Relaxed structures: Li2ZnGeO4

The amount of N in Li2ZnGeO4 was varied, by putting it in place of one O atom (site 3 of 4) in cells of 32 and 16 atoms. In each cell the atoms and the lattice relaxed.

Li2ZnGeO4 (Pc), relaxed in PBEsol (VASP):
{"group": "Pc", "cell": {"a": 5.04, "b": 5.426, "c": 8.089, "beta": 128.31}, "sites": [["Ge", "2a", 0.9965, 0.1686, 0.0004], ["Li", "2a", 0.5018, 0.1644, 0.5002], ["Li", "2a", 0.753, 0.3286, 0.2518], ["O", "2a", 0.1105, 0.1395, 0.5004], ["O", "2a", 0.3405, 0.3216, 0.2298], ["O", "2a", 0.6447, 0.1752, 0.0001], ["O", "2a", 0.8791, 0.3223, 0.7704], ["Zn", "2a", 0.2479, 0.3335, 0.7479]]}

N substituting for O (site 3 of 4) in Li2ZnGeO4 (Pc), 6.25% N, spin-polarized, relaxed in PBEsol (VASP):
32
Lattice="5.0534 5.4692 -0.0092 -5.0359 5.4529 0.0317 -5.0473 0.005 6.3673" pbc="T T T"
Ge -0.023 0.919 0.01
Li 2.53 4.557 0.017
O 0.555 4.714 0.013
O 3.257 6.411 0.016
O 0.563 10.166 0.032
Li -2.502 1.882 1.538
O -4.453 7.229 1.469
O 0.583 7.228 1.47
Zn 0.004 3.64 1.569
Li -2.498 7.249 1.615
Zn -0.01 9.105 1.599
O -1.967 3.727 1.731
O -1.978 9.118 1.76
N -1.932 0.767 3.239
O -4.307 4.504 3.195
Ge -2.534 4.535 3.206
O 0.72 4.483 3.178
O -1.965 6.212 3.2
Li -4.931 6.386 3.16
Li 0.017 6.352 3.193
Ge -2.536 9.974 3.22
Zn -2.552 1.815 4.727
O -7.01 3.669 4.691
O -1.981 3.711 4.674
Li -5.036 3.675 4.803
Zn -2.504 7.268 4.768
Li -5.04 9.12 4.82
O -4.531 1.774 4.921
O -4.477 7.223 4.922
Li -7.558 4.584 6.382
O -6.826 6.44 6.381
Ge -5.053 6.394 6.38

N substituting for O (site 3 of 4) in Li2ZnGeO4 (Pc), 12.5% N, spin-polarized, relaxed in PBEsol (VASP):
16
Lattice="5.0516 0.0179 -0.0418 0.019 5.4977 0.0227 -0.0287 0.0265 6.3413" pbc="T T T"
Ge 5.034 0.95 -0.032
O 3.258 0.981 -0.015
Li 2.537 4.613 0.008
O 0.557 4.751 0.031
O 0.592 1.796 1.441
Li 2.549 1.903 1.502
Zn 5.033 3.685 1.54
O 3.066 3.725 1.716
Li 0.092 0.933 3.136
N 3.097 0.779 3.206
O 0.72 4.521 3.175
Ge 2.501 4.557 3.192
Zn 2.488 1.832 4.693
O 3.052 3.724 4.665
Li 5.034 3.726 4.753
O 0.509 1.806 4.9
